Relaxed structures: BaInVF6

One point defect at a time was put into BaInVF6: V interstitial; Ba interstitial; Cu interstitial. The perfect cell has 27 atoms. Its lattice was held, and the atoms relaxed.

BaInVF6 (P3m1), spin-polarized, relaxed in r2SCAN+D3(BJ)-ATM:
{"group": "P3m1", "cell": {"a": 5.787, "c": 4.603}, "sites": [["Ba", "1a", 0, 0, 0.9921], ["F", "3d", 0.015, 0.5075, 0.9207], ["F", "3d", 0.1654, 0.3307, 0.4694], ["In", "1c", "2/3", "1/3", 0.4517], ["V", "1b", "1/3", "2/3", 0.6823]]}

A neutral V interstitial in BaInVF6 (P3m1), 27-atom cell, spin-polarized, relaxed in r2SCAN:
{"group": "R3", "cell": {"a": 10.054, "c": 13.874}, "sites": [["Ba", "9b", 0.0011, 0.6548, 0.0163], ["F", "9b", 0.0011, 0.1546, 0.0169], ["F", "9b", 0.0022, 0.821, 0.1797], ["F", "9b", 0.0061, 0.1712, 0.6841], ["F", "9b", 0.1556, 0.671, 0.5204], ["F", "9b", 0.1587, 0.1582, 0.5179], ["F", "9b", 0.1678, 0.4967, 0.0182], ["In", "9b", 0.0016, 0.354, 0.515], ["V", "3a", 0, 0, 0.1175], ["V", "3a", 0, 0, 0.4232], ["V", "3a", 0, 0, 0.6129], ["V", "3a", 0, 0, 0.9165]]}

A neutral V interstitial in BaInVF6 (P3m1), 27-atom cell, spin-polarized, relaxed in PBEsol:
{"group": "R3", "cell": {"a": 9.96, "c": 13.824}, "sites": [["Ba", "9b", 0.0008, 0.6538, 0.6832], ["F", "9b", 0.0023, 0.1556, 0.6833], ["F", "9b", 0.0034, 0.8216, 0.8459], ["F", "9b", 0.0069, 0.173, 0.3502], ["F", "9b", 0.1565, 0.6733, 0.1875], ["F", "9b", 0.1593, 0.1582, 0.1845], ["F", "9b", 0.1665, 0.4957, 0.6848], ["In", "9b", 0.0008, 0.3523, 0.1828], ["V", "3a", 0, 0, 0.0895], ["V", "3a", 0, 0, 0.2796], ["V", "3a", 0, 0, 0.5834], ["V", "3a", 0, 0, 0.7832]]}

A neutral V interstitial in BaInVF6 (P3m1), 27-atom cell, spin-polarized, relaxed in r2SCAN+D3(BJ)-ATM:
{"group": "R3", "cell": {"a": 10.023, "c": 13.809}, "sites": [["Ba", "9b", 0.0011, 0.6553, 0.0164], ["F", "9b", 0.0009, 0.1549, 0.0169], ["F", "9b", 0.0027, 0.821, 0.1802], ["F", "9b", 0.006, 0.1717, 0.6844], ["F", "9b", 0.1554, 0.6712, 0.5199], ["F", "9b", 0.159, 0.1586, 0.5179], ["F", "9b", 0.1673, 0.496, 0.0177], ["In", "9b", 0.0014, 0.3533, 0.5152], ["V", "3a", 0, 0, 0.1178], ["V", "3a", 0, 0, 0.4228], ["V", "3a", 0, 0, 0.6132], ["V", "3a", 0, 0, 0.9161]]}

A neutral Ba interstitial in BaInVF6 (P3m1), 27-atom cell, spin-polarized, relaxed in r2SCAN:
28
Lattice="-2.9022 5.0268 -4.6247 5.8045 0 -4.6247 -2.9022 -5.0268 -4.6247" pbc="T T T"
F 1.263 0.966 -11.855
F 1.63 3.078 -10.272
F 1.548 -2.438 -9.71
Ba -0.618 -0.336 -9.642
F -3.09 0.305 -9.618
In 1.344 1.859 -8.315
Ba 2.79 -1.683 -7.507
F 0.025 -1.662 -7.438
In -0.465 3.85 -7.414
F -1.373 0.787 -7.294
F 1.474 -4.05 -7.182
F 2.898 3.232 -7.199
In -3.005 -1.59 -7.056
F 1.52 0.26 -6.533
V -2.881 1.754 -6.466
V -0.048 -3.152 -6.193
V 2.954 1.532 -5.906
F 1.469 -2.358 -5.22
F -2.891 0.069 -5.239
F -1.62 2.626 -5.209
F -1.51 -2.288 -5.119
F 1.394 2.341 -4.968
Ba -2.831 -4.963 -4.758
Ba -0.26 0.319 -4.762
F 3.112 0.044 -4.625
F 0.209 -1.615 -2.992
F 1.355 0.856 -2.505
F -1.486 0.581 -2.415

A neutral Ba interstitial in BaInVF6 (P3m1), 27-atom cell, spin-polarized, relaxed in PBEsol:
28
Lattice="-2.8752 4.98 -4.608 5.7504 0 -4.608 -2.8752 -4.98 -4.608" pbc="T T T"
F 1.591 3.089 -10.253
F 1.518 -2.445 -9.683
Ba -0.609 -0.292 -9.584
F -3.07 0.279 -9.572
In 1.459 1.823 -8.31
Ba 2.749 -1.687 -7.492
F 0.02 -1.675 -7.436
In -0.426 3.76 -7.369
F 1.467 -4.03 -7.164
F -1.358 0.79 -7.223
F -4.493 0.964 -7.203
In -2.972 -1.581 -7.087
F 2.934 3.291 -7.121
F 1.48 0.231 -6.505
V -2.865 1.739 -6.403
V -0.055 -3.147 -6.178
V 2.897 1.538 -5.916
F 1.469 -2.382 -5.215
F -2.869 0.052 -5.187
F -1.599 2.615 -5.165
F -1.482 -2.28 -5.087
F 1.351 2.35 -4.992
Ba -2.817 -4.882 -4.757
Ba -0.251 0.288 -4.725
F 3.068 0.094 -4.633
F 0.186 -1.64 -2.982
F 1.29 0.887 -2.487
F -1.486 0.592 -2.413

A neutral Ba interstitial in BaInVF6 (P3m1), 27-atom cell, spin-polarized, relaxed in r2SCAN+D3(BJ)-ATM:
28
Lattice="-2.8935 5.0117 -4.6029 5.787 0 -4.6029 -2.8935 -5.0117 -4.6029" pbc="T T T"
F 1.249 0.952 -11.778
F 1.629 3.089 -10.23
F 1.536 -2.427 -9.661
Ba -0.6 -0.331 -9.607
F -3.078 0.295 -9.56
In 1.331 1.868 -8.289
Ba 2.782 -1.673 -7.476
F 0.018 -1.651 -7.396
In -0.461 3.835 -7.35
F -1.366 0.78 -7.261
F 1.465 -4.039 -7.159
F 2.897 3.222 -7.177
In -2.991 -1.587 -7.048
F 1.51 0.27 -6.526
V -2.873 1.744 -6.427
V -0.048 -3.147 -6.158
V 2.941 1.53 -5.88
F 1.475 -2.354 -5.194
F -2.878 0.059 -5.202
F -1.602 2.623 -5.183
F -1.506 -2.292 -5.08
F 1.384 2.335 -4.941
Ba -2.828 -4.934 -4.733
Ba -0.252 0.3 -4.747
F 3.079 0.039 -4.605
F 0.216 -1.617 -2.98
F 1.342 0.853 -2.488
F -1.482 0.588 -2.41

A neutral Cu interstitial in BaInVF6 (P3m1), 27-atom cell, spin-polarized, relaxed in r2SCAN:
28
Lattice="-2.9022 5.0268 -4.6247 5.8045 0 -4.6247 -2.9022 -5.0268 -4.6247" pbc="T T T"
F -1.389 0.749 -11.651
F 1.383 0.725 -11.662
F 1.471 -2.692 -9.611
F 1.38 2.362 -9.511
F -2.879 0.096 -9.418
Ba 0.006 -0.218 -9.259
In 0 3.233 -7.94
In 2.896 -1.802 -7.271
F 0.042 -1.735 -7.036
F -1.435 0.706 -7.014
F 1.449 0.655 -7.026
F 2.904 3.251 -7.014
In -2.9 -1.795 -6.925
V 0.029 -3.431 -6.075
V 2.923 1.51 -6.076
V -2.953 1.562 -6.075
Cu -0.001 3.23 -5.544
F -1.413 -2.585 -4.987
F -2.966 -0.107 -4.988
F 1.458 -2.555 -4.884
F 2.964 -0.164 -4.885
F -1.651 2.302 -4.793
F 1.63 2.266 -4.794
Ba -0.092 -0.079 -4.634
Ba -2.819 4.964 -4.635
F -0.052 -1.76 -2.4
F -1.42 0.657 -2.409
F 1.434 0.707 -2.391

A neutral Cu interstitial in BaInVF6 (P3m1), 27-atom cell, spin-polarized, relaxed in PBEsol:
28
Lattice="-2.8752 4.98 -4.608 5.7504 0 -4.608 -2.8752 -4.98 -4.608" pbc="T T T"
F -1.367 0.746 -11.601
F 1.47 -2.648 -9.598
F 1.312 2.253 -9.492
F -2.807 0.141 -9.373
Ba 0.039 -0.217 -9.25
In 0 3.202 -7.795
In 2.876 -1.779 -7.175
F -0.011 -1.71 -7.054
F -4.366 0.668 -7.055
In -2.875 -1.779 -6.954
F 1.431 0.633 -6.993
F -1.401 0.755 -6.997
F 2.819 3.212 -6.997
V 0.031 -3.376 -6.062
V -2.944 1.537 -6.062
V 2.914 1.484 -6.062
Cu 0 3.201 -5.342
F -1.42 -2.562 -4.99
F -2.925 -0.127 -4.99
F 1.398 -2.44 -4.884
F 3.04 -0.168 -4.884
F 1.629 2.183 -4.765
F -1.696 2.3 -4.766
Ba -0.104 -0.103 -4.644
Ba -2.809 4.944 -4.643
F -0.065 -1.734 -2.385
F -1.374 0.687 -2.447
F 1.456 0.657 -2.388

A neutral Cu interstitial in BaInVF6 (P3m1), 27-atom cell, spin-polarized, relaxed in r2SCAN+D3(BJ)-ATM:
28
Lattice="-2.8935 5.0117 -4.6029 5.787 0 -4.6029 -2.8935 -5.0117 -4.6029" pbc="T T T"
F -1.389 0.739 -11.605
F 1.372 0.72 -11.609
F 1.476 -2.683 -9.567
F 1.377 2.358 -9.461
F -2.874 0.107 -9.36
Ba 0.004 -0.209 -9.225
In 0 3.223 -7.882
In 2.89 -1.794 -7.249
F 0.042 -1.724 -7.007
F -1.426 0.706 -6.986
F 1.439 0.659 -7
F 2.892 3.244 -6.987
In -2.891 -1.79 -6.901
V 0.028 -3.418 -6.049
V 2.916 1.505 -6.049
V -2.945 1.555 -6.048
Cu 0 3.221 -5.483
F -1.414 -2.571 -4.964
F -2.959 -0.115 -4.964
F 1.457 -2.549 -4.858
F 2.952 -0.165 -4.859
F -1.654 2.287 -4.758
F 1.637 2.257 -4.758
Ba -0.081 -0.08 -4.622
Ba -2.817 4.944 -4.622
F -0.046 -1.755 -2.397
F -1.412 0.65 -2.403
F 1.427 0.701 -2.385
